Relaxed structures: UPtGe

Films of UPtGe with (100) faces were cut to different thicknesses. Each has the bulk's composition, and bare surfaces. The in-plane lattice was held at the bulk's, and all atoms relaxed.

UPtGe (Imm2), spin-polarized, relaxed in PBEsol:
{"group": "Imm2", "cell": {"a": 4.33, "b": 6.88, "c": 7.542}, "sites": [["Ge", "4d", 0, 0.2199, 0.1639], ["Pt", "4d", 0, 0.2885, 0.8343], ["U", "2a", 0, 0, 0.5381], ["U", "2b", 0, 0.5, 0.4707]]}

The (100) surface of UPtGe (Imm2), 4.3 Å film, spin-polarized, relaxed in PBEsol:
12
Lattice="6.88 0 0 0 7.5424 0 0 0 15.1651" pbc="T T F"
Ge 2.046 5.07 6.166
Ge 4.834 5.07 6.166
U 0 0.028 6.623
Pt 1.86 2.43 6.683
Pt 5.02 2.43 6.683
U 3.44 0.095 6.989
U 0 3.866 8.176
U 3.44 3.799 8.542
Pt 1.58 6.202 8.482
Pt 5.3 6.202 8.482
Ge 1.394 1.299 8.999
Ge 5.486 1.299 8.999

The (100) surface of UPtGe (Imm2), 6.5 Å film, spin-polarized, relaxed in PBEsol:
18
Lattice="6.88 0 0 0 7.5424 0 0 0 17.3302" pbc="T T F"
Ge 2.089 5.075 6.26
Ge 4.791 5.075 6.26
U 3.44 0.297 6.596
Pt 1.549 2.61 6.682
Pt 5.331 2.61 6.682
U 0 7.267 6.695
Ge 1.545 1.131 8.665
Ge 5.335 1.131 8.665
U 3.44 3.547 8.665
U 0 4.036 8.665
Pt 1.98 6.144 8.665
Pt 4.9 6.144 8.665
Pt 1.549 2.61 10.649
Pt 5.331 2.61 10.649
U 0 7.267 10.635
U 3.44 0.297 10.734
Ge 2.089 5.075 11.07
Ge 4.791 5.075 11.07

The (100) surface of UPtGe (Imm2), 8.7 Å film, spin-polarized, relaxed in PBEsol:
24
Lattice="6.88 0 0 0 7.5424 0 0 0 19.4953" pbc="T T F"
Ge 2.076 5.086 6.229
Ge 4.804 5.086 6.229
U 3.44 0.277 6.617
Pt 1.595 2.572 6.671
Pt 5.285 2.572 6.671
U 0 7.359 6.726
U 0 3.994 8.526
U 3.44 3.559 8.627
Pt 1.98 6.233 8.599
Pt 4.9 6.233 8.599
Ge 1.584 1.181 8.77
Ge 5.296 1.181 8.77
Ge 1.856 4.952 10.725
Ge 5.024 4.952 10.725
Pt 1.46 2.462 10.896
Pt 5.42 2.462 10.896
U 0 7.33 10.868
U 3.44 0.222 10.969
U 3.44 3.588 12.77
Pt 1.845 6.343 12.825
Pt 5.035 6.343 12.825
U 0 4.049 12.878
Ge 1.364 1.315 13.266
Ge 5.516 1.315 13.266
